Relaxed structures: Ca3NSb

In Ca3NSb, one Sb atom in 7 was replaced by S, As or Se. All runs used one cell of 35 atoms, in which the atoms and the lattice relaxed.

S substituting for Sb in Ca3NSb (Pm-3m), 1 in 7, relaxed in PBEsol (VASP):
{"group": "R-3", "cell": {"a": 17.924, "c": 8.301}, "sites": [["Ca", "9e", 0, 0.5, 0], ["Ca", "18f", 0.0238, 0.6189, 0.3333], ["Ca", "18f", 0.0239, 0.1194, 0.3341], ["Ca", "18f", 0.0716, 0.857, 0.9998], ["N", "3b", 0, 0, 0.5], ["N", "18f", 0.0473, 0.2366, 0.1659], ["S", "3a", 0, 0, 0], ["Sb", "18f", 0.0472, 0.237, 0.6682]]}

As substituting for Sb in Ca3NSb (Pm-3m), 1 in 7, relaxed in PBEsol (VASP):
{"group": "R-3", "cell": {"a": 17.946, "c": 8.308}, "sites": [["As", "3a", 0, 0, 0], ["Ca", "9e", 0, 0.5, 0], ["Ca", "18f", 0.0235, 0.118, 0.3311], ["Ca", "18f", 0.0237, 0.6185, 0.3343], ["Ca", "18f", 0.0706, 0.8586, 0.0003], ["N", "3b", 0, 0, 0.5], ["N", "18f", 0.0475, 0.2376, 0.1663], ["Sb", "18f", 0.0476, 0.2379, 0.6666]]}

Se substituting for Sb in Ca3NSb (Pm-3m), 1 in 7, relaxed in PBEsol (VASP):
{"group": "R-3", "cell": {"a": 17.947, "c": 8.311}, "sites": [["Ca", "9e", 0, 0.5, 0], ["Ca", "18f", 0.0239, 0.6191, 0.333], ["Ca", "18f", 0.024, 0.1198, 0.335], ["Ca", "18f", 0.072, 0.8564, 0.9997], ["N", "3b", 0, 0, 0.5], ["N", "18f", 0.0473, 0.2368, 0.166], ["Sb", "18f", 0.0473, 0.2371, 0.6682], ["Se", "3a", 0, 0, 0]]}
